Crystal record: NaLiVF6 (P1)

The starting structure is that of Na2TiF6 (P321), with Ti replaced by V, and the Na on one of its sites replaced by Li.

VASP relaxed the atoms and the lattice in PBE+U, with PBE PAW potentials (Li_sv, F, Na_pv, V_pv), a 520 eV cutoff, Gaussian smearing of 0.05 eV, U = 3.25 eV on V d and 3×3×5 k-points along the computed cell's own vectors. r2SCAN was run once at that geometry, with no U, from the same starting spins. The spins are collinear and spin–orbit coupling is left out, so no moment has an orbital part. An atom's moment is the part within a sphere round it, so the atoms' moments needn't add up to the cell's. In a test, such moments on V to Ni lay typically 0.2 to 0.4 μB from measured ordered moments. In a test, a search of spin orders like the one below ended with antiparallel spins for three in four known antiferromagnets, and with parallel ones for seven in eight ferromagnets.

Computing times, on virtual CPUs of a shared server
Method | k-points | Work | Runs | Total CPU time
PBE+U (VASP) | 3×3×5 | 1 cell of 27 atoms, relaxed | 22 | 50 h
r2SCAN (VASP) | 3×3×5 | 1 cell of 27 atoms, fixed geometry | 1 | 5.5 h
A total includes any relaxation, mostly from another method's geometry, and further runs for band edges, spin states, other properties or references, whose cells and meshes can differ.

The PBE+U formation energy is against the pure elements, each relaxed by the same method but with no U on V. It includes the fitted corrections of Wang et al. (2021) that the Materials Project uses: −0.462 eV for each F and −1.700 eV for each V. In a test on known compounds, such values lay typically 0.05 eV per atom from measured enthalpies, and over 0.18 in one case of ten. It doesn't show whether the crystal is stable against other compounds.

The crystal is triclinic (P1). Its 27-atom cell in POSCAR format:
NaLiVF6
1.0
8.89 0.0116 -0.006
-4.4349 7.7291 -0.0251
-0.0034 -0.0185 5.0314
Li F Na V
3 18 3 3
Direct
0.2983 0.0003 0.5091
0.0028 0.2911 0.5089
0.7079 0.7055 0.4772
0.4636 0.2358 0.2964
0.1998 0.0979 0.78
0.463 0.5944 0.2884
0.2298 0.4591 0.6979
0.1355 0.5418 0.2851
0.7985 0.8983 0.2165
0.1018 0.9054 0.2171
0.8963 0.8029 0.7768
0.097 0.1971 0.2178
0.2258 0.7649 0.7027
0.8996 0.0978 0.7808
0.5943 0.4575 0.7116
0.4047 0.8668 0.2897
0.7721 0.5393 0.2976
0.539 0.1322 0.7098
0.8685 0.4036 0.7091
0.7678 0.2299 0.2964
0.5332 0.7689 0.7027
0.6265 0.9989 0.0018
0.3693 0.3705 0.997
0.9974 0.6283 0.9973
0.6673 0.3326 0.5025
0.3322 0.6661 0.4955
0.9995 0.9991 0.9981

Spin moments in μB, in the same order of atoms:
PBE+U: 0.00 0.00 0.00 0.00 0.01 0.00 0.00 −0.01 0.01 −0.01 −0.01 −0.01 0.00 −0.01 −0.01 0.00 0.01 0.00 0.00 −0.01 −0.01 0.00 0.00 0.00 0.98 0.98 0.98
r2SCAN: 0.00 0.00 0.00 0.00 0.01 0.01 0.01 −0.02 0.01 −0.01 −0.01 −0.01 0.00 −0.01 −0.01 0.01 0.01 0.01 0.00 −0.01 −0.02 0.00 0.00 0.00 0.97 0.97 0.97

Net spin moment of the 27-atom cell: PBE+U gives 3.00 μB, r2SCAN gives 3.00 μB
Formation energy: PBE+U gives −3.146 eV/atom
Volume: PBE+U gives 12.81 Å³ per atom

In PBE+U the state given has parallel spins, and a gap at the computed k-points. Its spins started with sizes of 3 μB on V. The crystal was first relaxed from a start with parallel spins, and two other patterns of signs were then tried at that geometry. The first state was taken further. The nearest other had antiparallel spins that don't cancel, with a net moment of 1.78 μB for this cell, and lay 6 meV per atom of V above it. So small a difference leaves the true order open. While the symmetry was kept, the lowest of these states had partly filled d levels and no gap. So it was relaxed again with no symmetry, which lets the d orbitals fill otherwise. That lowered it by 65 meV per atom, and gave the structure and values here. The orders weren't compared again. Any distortions of under 0.02 Å were then averaged out. The crystal started in the space group P321 and ended in P1. That change may belong to this one state at 0 K, and need not be seen in a sample.